Relaxed structures: Mg2PbS3

In Mg2PbS3, every Mg atom was replaced by Be, Zn, Cd or Hg. Each began in the structure of Mg2PbS3, and the atoms and the lattice relaxed within its symmetry.

Mg2PbS3 (P-3m1), relaxed in PBEsol (GPAW):
{"group": "P-3m1", "cell": {"a": 3.808, "c": 9.579}, "sites": [["Mg", "2d", "1/3", "2/3", 0.3468], ["Pb", "1a", 0, 0, 0], ["S", "1b", 0, 0, 0.5], ["S", "2d", "1/3", "2/3", 0.8003]]}

Mg2PbS3 (P-3m1), relaxed in B3PW91 (VASP):
{"group": "P-3m1", "cell": {"a": 3.841, "c": 9.653}, "sites": [["Mg", "2d", "1/3", "2/3", 0.3472], ["Pb", "1a", 0, 0, 0], ["S", "1b", 0, 0, 0.5], ["S", "2d", "1/3", "2/3", 0.7996]]}

Be2PbS3 (P-3m1), unstable to distortion according to a learned potential, relaxed in PBEsol (GPAW):
{"group": "P-3m1", "cell": {"a": 3.45, "c": 9.264}, "sites": [["Be", "2d", "1/3", "2/3", 0.3522], ["Pb", "1a", 0, 0, 0], ["S", "1b", 0, 0, 0.5], ["S", "2d", "1/3", "2/3", 0.7671]]}

Zn2PbS3 (P-3m1), unstable to distortion according to a learned potential, relaxed in PBEsol (GPAW):
{"group": "P-3m1", "cell": {"a": 3.711, "c": 9.376}, "sites": [["Pb", "1a", 0, 0, 0], ["S", "1b", 0, 0, 0.5], ["S", "2d", "1/3", "2/3", 0.7917], ["Zn", "2d", "1/3", "2/3", 0.3489]]}

Cd2PbS3 (P-3m1), relaxed in PBEsol (GPAW):
{"group": "P-3m1", "cell": {"a": 3.924, "c": 9.635}, "sites": [["Cd", "2d", "1/3", "2/3", 0.3429], ["Pb", "1a", 0, 0, 0], ["S", "1b", 0, 0, 0.5], ["S", "2d", "1/3", "2/3", 0.8101]]}

Cd2PbS3 (P-3m1), relaxed in B3PW91 (VASP):
{"group": "P-3m1", "cell": {"a": 3.985, "c": 9.784}, "sites": [["Cd", "2d", "1/3", "2/3", 0.3424], ["Pb", "1a", 0, 0, 0], ["S", "1b", 0, 0, 0.5], ["S", "2d", "1/3", "2/3", 0.8115]]}

Hg2PbS3 (P-3m1), unstable to distortion according to a learned potential, relaxed in PBEsol (GPAW):
{"group": "P-3m1", "cell": {"a": 3.978, "c": 9.6}, "sites": [["Hg", "2d", "1/3", "2/3", 0.342], ["Pb", "1a", 0, 0, 0], ["S", "1b", 0, 0, 0.5], ["S", "2d", "1/3", "2/3", 0.8172]]}

Cd2PbS3 (P-3m1), held on the lattice of Mg2PbS3, relaxed in r2SCAN (VASP):
{"group": "P-3m1", "cell": {"a": 3.827, "c": 9.661}, "sites": [["Cd", "2d", "1/3", "2/3", 0.343], ["Pb", "1a", 0, 0, 0], ["S", "1b", 0, 0, 0.5], ["S", "2d", "1/3", "2/3", 0.8108]]}

Cd2PbS3 (P-3m1), held on the lattice of Mg2PbS3, relaxed in PBEsol (GPAW):
{"group": "P-3m1", "cell": {"a": 3.809, "c": 9.578}, "sites": [["Cd", "2d", "1/3", "2/3", 0.3432], ["Pb", "1a", 0, 0, 0], ["S", "1b", 0, 0, 0.5], ["S", "2d", "1/3", "2/3", 0.8099]]}
